Trigonal Nb2Mo2Co3 from first principles

Nb2Mo2Co3 was modelled from Mo4Co3 (P6/mmm) by replacing 50% of the Mo by Nb in an ordered pattern.

The geometry is from r2SCAN (500 eV cutoff) under symmetry constraints. Values from the hybrid HSE06, PBEsol and the machine-learned potential PET-OMat-S follow a separate relaxation.

Computing times, on virtual CPUs of a shared AMD EPYC server
Method | k-points | One run
r2SCAN | 10×10×8 | 1.7 min on 1 CPU
PBEsol | 10×10×8 | 68 s on 1 CPU
r2SCAN (second run) | 10×10×8 | 56 s on 1 CPU
HSE06 | 8×8×7 | 2.5 min on 6 CPUs
HISS | 8×8×7 | 2.5 min on 6 CPUs
PET-OMat-S | n/a | under 1 s on 1 CPU
One run is the wall time to compute the 7-atom cell from scratch, at fixed geometry with those k-points, plus any analysis of its bands, orbitals and charges, which differs between methods.

The properties listed below are for a state with no moment on Co. HSE06 tends to make a metal's bands too wide and its moments too large, so a GGA is often nearer to measurement. The density of states is a broadened average over interpolated bands, and can be 20% or more from the value at the Fermi level itself.

The crystal is trigonal (P3m1). Its primitive cell in POSCAR format:
Nb2Mo2Co3
1.0
4.8149 0 0
-2.4075 4.1698 0
0 0 4.7916
Co Mo Nb
3 2 2
Direct
0.4981 0.9962 0.4969
0.4981 0.5019 0.4969
0.0038 0.5019 0.4969
0.3333 0.6667 0.0046
0 0 0.2476
0.6667 0.3333 0.0055
0 0 0.7516

Property | r2SCAN | HSE06 | PBEsol | PET-OMat-S
Formation energy (eV/atom) | 0.019 | 0.278 | −0.113 | −0.057
Volume per atom (Å³) | 13.74 | 13.59 | 13.52 | 14.05
Bulk modulus (GPa) | 248 | n/a | 255 | 206
Density of states within 0.4 eV of E_F (states/eV per atom) | 0.92 | 0.60 | 1.02 | n/a
Shear modulus (GPa) | 139 | n/a | 137 | 106
Debye temperature from elasticity (K) | 527 | n/a | 523 | 462

It has no band gap in r2SCAN, and the states at the Fermi level are mainly Co d and Mo d. It has none in HSE06 or HISS either.

At 0 K, PBEsol finds no imaginary vibration at the zone centre.